Relaxed structures: SrSn2Te3

In SrSn2Te3, every Sn atom was replaced by Ge or Pb. Each began in the structure of SrSn2Te3, and the atoms and the lattice relaxed within its symmetry.

SrSn2Te3 (P-3m1), relaxed in LDA (Quantum ESPRESSO):
{"group": "P-3m1", "cell": {"a": 4.476, "c": 11.087}, "sites": [["Sn", "2d", "1/3", "2/3", 0.34], ["Sr", "1a", 0, 0, 0], ["Te", "1b", 0, 0, 0.5], ["Te", "2d", "1/3", "2/3", 0.8226]]}

SrSn2Te3 (P-3m1), relaxed in rSCAN (VASP):
{"group": "P-3m1", "cell": {"a": 4.595, "c": 11.343}, "sites": [["Sn", "2d", "1/3", "2/3", 0.3404], ["Sr", "1a", 0, 0, 0], ["Te", "1b", 0, 0, 0.5], ["Te", "2d", "1/3", "2/3", 0.8225]]}

SrSn2Te3 (P-3m1), relaxed in MS0 (VASP):
{"group": "P-3m1", "cell": {"a": 4.573, "c": 11.287}, "sites": [["Sn", "2d", "1/3", "2/3", 0.3411], ["Sr", "1a", 0, 0, 0], ["Te", "1b", 0, 0, 0.5], ["Te", "2d", "1/3", "2/3", 0.8199]]}

SrSn2Te3 (P-3m1), relaxed in B3PW91 (VASP):
{"group": "P-3m1", "cell": {"a": 4.6, "c": 11.34}, "sites": [["Sn", "2d", "1/3", "2/3", 0.3398], ["Sr", "1a", 0, 0, 0], ["Te", "1b", 0, 0, 0.5], ["Te", "2d", "1/3", "2/3", 0.8226]]}

SrSn2Te3 (P-3m1), relaxed in rev-vdW-DF2 (CP2K):
{"group": "P-3m1", "cell": {"a": 4.622, "c": 11.366}, "sites": [["Sn", "2d", "1/3", "2/3", 0.3385], ["Sr", "1a", 0, 0, 0], ["Te", "1b", 0, 0, 0.5], ["Te", "2d", "1/3", "2/3", 0.8272]]}

SrGe2Te3 (P-3m1), relaxed in r2SCAN (our DFT code):
{"group": "P-3m1", "cell": {"a": 4.389, "c": 10.943}, "sites": [["Ge", "2d", "1/3", "2/3", 0.3471], ["Sr", "1a", 0, 0, 0], ["Te", "1b", 0, 0, 0.5], ["Te", "2d", "1/3", "2/3", 0.8069]]}

SrGe2Te3 (P-3m1), relaxed in LDA (Quantum ESPRESSO):
{"group": "P-3m1", "cell": {"a": 4.28, "c": 10.742}, "sites": [["Ge", "2d", "1/3", "2/3", 0.3469], ["Sr", "1a", 0, 0, 0], ["Te", "1b", 0, 0, 0.5], ["Te", "2d", "1/3", "2/3", 0.8066]]}

SrGe2Te3 (P-3m1), relaxed in rSCAN (VASP):
{"group": "P-3m1", "cell": {"a": 4.395, "c": 10.956}, "sites": [["Ge", "2d", "1/3", "2/3", 0.3468], ["Sr", "1a", 0, 0, 0], ["Te", "1b", 0, 0, 0.5], ["Te", "2d", "1/3", "2/3", 0.8071]]}

SrGe2Te3 (P-3m1), relaxed in MS0 (VASP):
{"group": "P-3m1", "cell": {"a": 4.388, "c": 10.816}, "sites": [["Ge", "2d", "1/3", "2/3", 0.3427], ["Sr", "1a", 0, 0, 0], ["Te", "1b", 0, 0, 0.5], ["Te", "2d", "1/3", "2/3", 0.8059]]}

SrGe2Te3 (P-3m1), relaxed in rev-vdW-DF2 (CP2K):
{"group": "P-3m1", "cell": {"a": 4.428, "c": 10.953}, "sites": [["Ge", "2d", "1/3", "2/3", 0.3456], ["Sr", "1a", 0, 0, 0], ["Te", "1b", 0, 0, 0.5], ["Te", "2d", "1/3", "2/3", 0.8121]]}

SrPb2Te3 (P-3m1), relaxed in LDA (Quantum ESPRESSO):
{"group": "P-3m1", "cell": {"a": 4.546, "c": 11.184}, "sites": [["Pb", "2d", "1/3", "2/3", 0.3366], ["Sr", "1a", 0, 0, 0], ["Te", "1b", 0, 0, 0.5], ["Te", "2d", "1/3", "2/3", 0.8283]]}

SrPb2Te3 (P-3m1), relaxed in rSCAN (VASP):
{"group": "P-3m1", "cell": {"a": 4.671, "c": 11.462}, "sites": [["Pb", "2d", "1/3", "2/3", 0.3366], ["Sr", "1a", 0, 0, 0], ["Te", "1b", 0, 0, 0.5], ["Te", "2d", "1/3", "2/3", 0.8284]]}

SrPb2Te3 (P-3m1), relaxed in MS0 (VASP):
{"group": "P-3m1", "cell": {"a": 4.649, "c": 11.404}, "sites": [["Pb", "2d", "1/3", "2/3", 0.3384], ["Sr", "1a", 0, 0, 0], ["Te", "1b", 0, 0, 0.5], ["Te", "2d", "1/3", "2/3", 0.8252]]}

SrPb2Te3 (P-3m1), relaxed in B3PW91 (VASP):
{"group": "P-3m1", "cell": {"a": 4.671, "c": 11.466}, "sites": [["Pb", "2d", "1/3", "2/3", 0.3365], ["Sr", "1a", 0, 0, 0], ["Te", "1b", 0, 0, 0.5], ["Te", "2d", "1/3", "2/3", 0.8281]]}

SrPb2Te3 (P-3m1), relaxed in rev-vdW-DF2 (CP2K):
{"group": "P-3m1", "cell": {"a": 4.691, "c": 11.496}, "sites": [["Pb", "2d", "1/3", "2/3", 0.3351], ["Sr", "1a", 0, 0, 0], ["Te", "1b", 0, 0, 0.5], ["Te", "2d", "1/3", "2/3", 0.8327]]}

SrGe2Te3 (P-3m1), held on the lattice of SrSn2Te3, relaxed in r2SCAN (our DFT code):
{"group": "P-3m1", "cell": {"a": 4.593, "c": 11.322}, "sites": [["Ge", "2d", "1/3", "2/3", 0.3465], ["Sr", "1a", 0, 0, 0], ["Te", "1b", 0, 0, 0.5], ["Te", "2d", "1/3", "2/3", 0.8076]]}

SrGe2Te3 (P-3m1), held on the lattice of SrSn2Te3, relaxed in PBEsol (VASP):
{"group": "P-3m1", "cell": {"a": 4.527, "c": 11.2}, "sites": [["Ge", "2d", "1/3", "2/3", 0.3471], ["Sr", "1a", 0, 0, 0], ["Te", "1b", 0, 0, 0.5], ["Te", "2d", "1/3", "2/3", 0.8055]]}

SrGe2Te3 (P-3m1), held on the lattice of SrSn2Te3, relaxed in LDA (Quantum ESPRESSO):
{"group": "P-3m1", "cell": {"a": 4.476, "c": 11.086}, "sites": [["Ge", "2d", "1/3", "2/3", 0.3468], ["Sr", "1a", 0, 0, 0], ["Te", "1b", 0, 0, 0.5], ["Te", "2d", "1/3", "2/3", 0.8066]]}

SrGe2Te3 (P-3m1), held on the lattice of SrSn2Te3, relaxed in rSCAN (VASP):
{"group": "P-3m1", "cell": {"a": 4.595, "c": 11.342}, "sites": [["Ge", "2d", "1/3", "2/3", 0.3459], ["Sr", "1a", 0, 0, 0], ["Te", "1b", 0, 0, 0.5], ["Te", "2d", "1/3", "2/3", 0.808]]}

SrGe2Te3 (P-3m1), held on the lattice of SrSn2Te3, relaxed in MS0 (VASP):
{"group": "P-3m1", "cell": {"a": 4.572, "c": 11.292}, "sites": [["Ge", "2d", "1/3", "2/3", 0.3453], ["Sr", "1a", 0, 0, 0], ["Te", "1b", 0, 0, 0.5], ["Te", "2d", "1/3", "2/3", 0.8054]]}

SrGe2Te3 (P-3m1), held on the lattice of SrSn2Te3, relaxed in HSE06 (our DFT code):
{"group": "P-3m1", "cell": {"a": 4.582, "c": 11.302}, "sites": [["Ge", "2d", "1/3", "2/3", 0.3462], ["Sr", "1a", 0, 0, 0], ["Te", "1b", 0, 0, 0.5], ["Te", "2d", "1/3", "2/3", 0.8066]]}

SrGe2Te3 (P-3m1), held on the lattice of SrSn2Te3, relaxed in rev-vdW-DF2 (CP2K):
{"group": "P-3m1", "cell": {"a": 4.622, "c": 11.367}, "sites": [["Ge", "2d", "1/3", "2/3", 0.3451], ["Sr", "1a", 0, 0, 0], ["Te", "1b", 0, 0, 0.5], ["Te", "2d", "1/3", "2/3", 0.813]]}
